Relaxed structures: Ca4Mg5Sc

Films of Ca4Mg5Sc with (110) faces were cut to different thicknesses. Each has the bulk's composition, and bare surfaces. Indices refer to the conventional cell of the ordered crystal (P4/mmm). The in-plane lattice was held at the bulk's, and all atoms relaxed.

Ca4Mg5Sc (P4/mmm), relaxed in PBEsol (VASP):
{"group": "P4/mmm", "cell": {"a": 3.789, "c": 19.881}, "sites": [["Ca", "2g", 0, 0, 0.186], ["Ca", "2g", 0, 0, 0.3953], ["Mg", "1d", 0.5, 0.5, 0.5], ["Mg", "2h", 0.5, 0.5, 0.0819], ["Mg", "2h", 0.5, 0.5, 0.2909], ["Sc", "1a", 0, 0, 0]]}

The (110) surface of Ca4Mg5Sc (P4/mmm), 5.4 Å film, relaxed in r2SCAN (VASP):
20
Lattice="20.1646 0 0 0 5.4095 0 0 0 15.6794" pbc="T T F"
Ca 8.003 2.705 6.25
Ca 12.161 2.705 6.25
Mg 1.709 0 6.431
Mg 18.455 0 6.431
Ca 3.746 2.705 6.4
Ca 16.418 2.705 6.4
Mg 5.935 0 6.862
Mg 10.082 0 6.881
Mg 14.229 0 6.862
Sc 0 2.705 6.862
Sc 0 0 8.817
Mg 5.935 2.705 8.817
Mg 10.082 2.705 8.798
Mg 14.229 2.705 8.817
Mg 1.709 2.705 9.249
Mg 18.455 2.705 9.249
Ca 3.746 0 9.279
Ca 16.418 0 9.279
Ca 8.003 0 9.43
Ca 12.161 0 9.43

The (110) surface of Ca4Mg5Sc (P4/mmm), 5.4 Å film, relaxed in PBEsol (VASP):
20
Lattice="19.8812 0 0 0 5.3588 0 0 0 15.6794" pbc="T T F"
Ca 7.883 2.679 6.316
Ca 11.998 2.679 6.316
Mg 1.681 0 6.403
Mg 18.201 0 6.403
Ca 3.675 2.679 6.445
Ca 16.207 2.679 6.445
Mg 5.824 0 6.837
Mg 14.057 0 6.837
Mg 9.941 0 6.862
Sc 0 2.679 6.896
Sc 0 0 8.783
Mg 5.824 2.679 8.842
Mg 9.941 2.679 8.817
Mg 14.057 2.679 8.842
Ca 3.675 0 9.234
Ca 16.207 0 9.234
Mg 1.681 2.679 9.276
Mg 18.201 2.679 9.276
Ca 7.883 0 9.363
Ca 11.998 0 9.363

The (110) surface of Ca4Mg5Sc (P4/mmm), 8.0 Å film, relaxed in r2SCAN (VASP):
30
Lattice="20.1646 0 0 0 5.4095 0 0 0 18.3588" pbc="T T F"
Ca 3.739 2.705 6.278
Ca 16.425 2.705 6.278
Mg 1.627 0 6.541
Mg 18.538 0 6.541
Ca 7.953 2.705 6.464
Ca 12.212 2.705 6.464
Mg 5.833 0 6.659
Mg 14.332 0 6.659
Mg 10.082 0 6.756
Sc 0 2.705 6.916
Sc 0 0 9.179
Ca 3.709 0 9.179
Ca 7.903 0 9.179
Ca 12.262 0 9.179
Ca 16.456 0 9.179
Mg 1.922 2.705 9.179
Mg 5.751 2.705 9.179
Mg 10.082 2.705 9.179
Mg 14.414 2.705 9.179
Mg 18.243 2.705 9.179
Sc 0 2.705 11.443
Mg 10.082 0 11.603
Mg 5.833 0 11.7
Mg 14.332 0 11.7
Mg 1.627 0 11.818
Mg 18.538 0 11.818
Ca 7.953 2.705 11.895
Ca 12.212 2.705 11.895
Ca 3.739 2.705 12.081
Ca 16.425 2.705 12.081

The (110) surface of Ca4Mg5Sc (P4/mmm), 8.0 Å film, relaxed in PBEsol (VASP):
30
Lattice="19.8812 0 0 0 5.3588 0 0 0 18.3588" pbc="T T F"
Ca 3.69 2.679 6.311
Ca 16.191 2.679 6.311
Ca 7.838 2.679 6.488
Ca 12.043 2.679 6.488
Mg 1.621 0 6.567
Mg 18.26 0 6.567
Mg 5.755 0 6.666
Mg 14.126 0 6.666
Mg 9.941 0 6.764
Sc 0 2.679 6.923
Sc 0 0 9.179
Ca 3.672 0 9.179
Ca 7.785 0 9.179
Ca 12.096 0 9.179
Ca 16.209 0 9.179
Mg 1.893 2.679 9.179
Mg 5.677 2.679 9.179
Mg 9.941 2.679 9.179
Mg 14.204 2.679 9.179
Mg 17.988 2.679 9.179
Sc 0 2.679 11.436
Mg 9.941 0 11.595
Mg 5.755 0 11.693
Mg 14.126 0 11.693
Mg 1.621 0 11.792
Mg 18.26 0 11.792
Ca 7.838 2.679 11.871
Ca 12.043 2.679 11.871
Ca 3.69 2.679 12.048
Ca 16.191 2.679 12.048

The (110) surface of Ca4Mg5Sc (P4/mmm), 10.7 Å film, relaxed in r2SCAN (VASP):
40
Lattice="20.1646 0 0 0 5.4095 0 0 0 21.0382" pbc="T T F"
Ca 3.741 2.705 6.315
Ca 7.996 2.705 6.25
Ca 12.169 2.705 6.25
Ca 16.424 2.705 6.315
Mg 1.629 0 6.605
Mg 5.934 0 6.64
Mg 14.231 0 6.64
Mg 18.535 0 6.605
Mg 10.082 0 6.678
Sc 0 2.705 6.876
Mg 5.906 2.705 8.94
Mg 10.082 2.705 8.912
Mg 14.258 2.705 8.94
Sc 0 0 9.199
Ca 3.839 0 9.154
Ca 7.994 0 9.241
Ca 12.17 0 9.241
Ca 16.325 0 9.154
Mg 1.801 2.705 9.233
Mg 18.364 2.705 9.233
Mg 1.801 0 11.806
Mg 18.364 0 11.806
Sc 0 2.705 11.839
Ca 7.994 2.705 11.798
Ca 12.17 2.705 11.798
Ca 3.839 2.705 11.884
Ca 16.325 2.705 11.884
Mg 5.906 0 12.098
Mg 10.082 0 12.126
Mg 14.258 0 12.098
Sc 0 0 14.162
Mg 1.629 2.705 14.433
Mg 5.934 2.705 14.398
Mg 10.082 2.705 14.36
Mg 14.231 2.705 14.398
Mg 18.535 2.705 14.433
Ca 3.741 0 14.723
Ca 16.424 0 14.723
Ca 7.996 0 14.788
Ca 12.169 0 14.788

The (110) surface of Ca4Mg5Sc (P4/mmm), 10.7 Å film, relaxed in PBEsol (VASP):
40
Lattice="19.8812 0 0 0 5.3588 0 0 0 21.0382" pbc="T T F"
Ca 3.67 2.679 6.368
Ca 7.869 2.679 6.361
Ca 12.013 2.679 6.361
Ca 16.211 2.679 6.368
Mg 1.619 0 6.568
Mg 18.263 0 6.568
Mg 5.821 0 6.654
Mg 9.941 0 6.726
Mg 14.06 0 6.654
Sc 0 2.679 6.909
Mg 5.783 2.679 9.014
Mg 9.941 2.679 9.008
Mg 14.098 2.679 9.014
Sc 0 0 9.125
Ca 3.747 0 9.14
Ca 16.134 0 9.14
Ca 7.85 0 9.243
Ca 12.032 0 9.243
Mg 1.745 2.679 9.281
Mg 18.136 2.679 9.281
Mg 1.745 0 11.758
Mg 18.136 0 11.758
Ca 7.85 2.679 11.795
Ca 12.032 2.679 11.795
Sc 0 2.679 11.913
Ca 3.747 2.679 11.898
Ca 16.134 2.679 11.898
Mg 5.783 0 12.025
Mg 9.941 0 12.03
Mg 14.098 0 12.025
Sc 0 0 14.129
Mg 9.941 2.679 14.313
Mg 5.821 2.679 14.384
Mg 14.06 2.679 14.384
Mg 1.619 2.679 14.47
Mg 18.263 2.679 14.47
Ca 3.67 0 14.67
Ca 7.869 0 14.678
Ca 12.013 0 14.678
Ca 16.211 0 14.67
